Relaxed structures: ZrTi4Co

In ZrTi4Co, every Ti atom was replaced by Cr, Nb or Hf. Each began in the structure of ZrTi4Co, and the atoms and the lattice relaxed within its symmetry.

ZrTi4Co (P4/mmm), spin-polarized, relaxed in r2SCAN+rVV10 (our DFT code):
{"group": "P4/mmm", "cell": {"a": 2.978, "c": 11.295}, "sites": [["Co", "1d", 0.5, 0.5, 0.5], ["Ti", "2g", 0, 0, 0.3677], ["Ti", "2h", 0.5, 0.5, 0.2027], ["Zr", "1a", 0, 0, 0]]}

ZrTi4Co (P4/mmm), spin-polarized, relaxed in HSE06 (our DFT code):
{"group": "P4/mmm", "cell": {"a": 3.002, "c": 11.333}, "sites": [["Co", "1d", 0.5, 0.5, 0.5], ["Ti", "2g", 0, 0, 0.3658], ["Ti", "2h", 0.5, 0.5, 0.2021], ["Zr", "1a", 0, 0, 0]]}

ZrCr4Co (P4/mmm), spin-polarized, relaxed in PBEsol (VASP) (doubtful):
{"group": "P4/mmm", "cell": {"a": 2.913, "c": 8.975}, "sites": [["Co", "1d", 0.5, 0.5, 0.5], ["Cr", "2g", 0, 0, 0.343], ["Cr", "2h", 0.5, 0.5, 0.2048], ["Zr", "1a", 0, 0, 0]]}

ZrCr4Co (P4/mmm), spin-polarized, relaxed in r2SCAN+rVV10 (our DFT code) (doubtful):
{"group": "P4/mmm", "cell": {"a": 2.971, "c": 9.764}, "sites": [["Co", "1d", 0.5, 0.5, 0.5], ["Cr", "2g", 0, 0, 0.3529], ["Cr", "2h", 0.5, 0.5, 0.2131], ["Zr", "1a", 0, 0, 0]]}

ZrNb4Co (P4/mmm), relaxed in PBEsol (VASP):
{"group": "P4/mmm", "cell": {"a": 3.239, "c": 9.631}, "sites": [["Co", "1d", 0.5, 0.5, 0.5], ["Nb", "2g", 0, 0, 0.3515], ["Nb", "2h", 0.5, 0.5, 0.1867], ["Zr", "1a", 0, 0, 0]]}

ZrNb4Co (P4/mmm), relaxed in r2SCAN+rVV10 (our DFT code):
{"group": "P4/mmm", "cell": {"a": 3.256, "c": 9.746}, "sites": [["Co", "1d", 0.5, 0.5, 0.5], ["Nb", "2g", 0, 0, 0.3521], ["Nb", "2h", 0.5, 0.5, 0.188], ["Zr", "1a", 0, 0, 0]]}

ZrNb4Co (P4/mmm), relaxed in HSE06 (our DFT code):
{"group": "P4/mmm", "cell": {"a": 3.244, "c": 9.818}, "sites": [["Co", "1d", 0.5, 0.5, 0.5], ["Nb", "2g", 0, 0, 0.3508], ["Nb", "2h", 0.5, 0.5, 0.1891], ["Zr", "1a", 0, 0, 0]]}

ZrHf4Co (P4/mmm), relaxed in PBEsol (VASP):
{"group": "P4/mmm", "cell": {"a": 3.14, "c": 11.767}, "sites": [["Co", "1d", 0.5, 0.5, 0.5], ["Hf", "2g", 0, 0, 0.3697], ["Hf", "2h", 0.5, 0.5, 0.1918], ["Zr", "1a", 0, 0, 0]]}

ZrHf4Co (P4/mmm), relaxed in r2SCAN+rVV10 (our DFT code):
{"group": "P4/mmm", "cell": {"a": 3.159, "c": 11.925}, "sites": [["Co", "1d", 0.5, 0.5, 0.5], ["Hf", "2g", 0, 0, 0.37], ["Hf", "2h", 0.5, 0.5, 0.1932], ["Zr", "1a", 0, 0, 0]]}

ZrHf4Co (P4/mmm), relaxed in HSE06 (our DFT code):
{"group": "P4/mmm", "cell": {"a": 3.177, "c": 12.065}, "sites": [["Co", "1d", 0.5, 0.5, 0.5], ["Hf", "2g", 0, 0, 0.3694], ["Hf", "2h", 0.5, 0.5, 0.1939], ["Zr", "1a", 0, 0, 0]]}

ZrHf4Co (P4/mmm), held on the lattice of ZrTi4Co, relaxed in r2SCAN (our DFT code):
{"group": "P4/mmm", "cell": {"a": 2.986, "c": 11.338}, "sites": [["Co", "1d", 0.5, 0.5, 0.5], ["Hf", "2g", 0, 0, 0.3665], ["Hf", "2h", 0.5, 0.5, 0.1882], ["Zr", "1a", 0, 0, 0]]}

ZrHf4Co (P4/mmm), held on the lattice of ZrTi4Co, relaxed in PBEsol (VASP):
{"group": "P4/mmm", "cell": {"a": 2.952, "c": 11.089}, "sites": [["Co", "1d", 0.5, 0.5, 0.5], ["Hf", "2g", 0, 0, 0.3656], ["Hf", "2h", 0.5, 0.5, 0.1866], ["Zr", "1a", 0, 0, 0]]}

ZrHf4Co (P4/mmm), held on the lattice of ZrTi4Co, relaxed in r2SCAN+rVV10 (our DFT code):
{"group": "P4/mmm", "cell": {"a": 2.979, "c": 11.291}, "sites": [["Co", "1d", 0.5, 0.5, 0.5], ["Hf", "2g", 0, 0, 0.3663], ["Hf", "2h", 0.5, 0.5, 0.188], ["Zr", "1a", 0, 0, 0]]}

ZrHf4Co (P4/mmm), held on the lattice of ZrTi4Co, relaxed in HSE06 (our DFT code):
{"group": "P4/mmm", "cell": {"a": 3.002, "c": 11.334}, "sites": [["Co", "1d", 0.5, 0.5, 0.5], ["Hf", "2g", 0, 0, 0.3659], ["Hf", "2h", 0.5, 0.5, 0.188], ["Zr", "1a", 0, 0, 0]]}
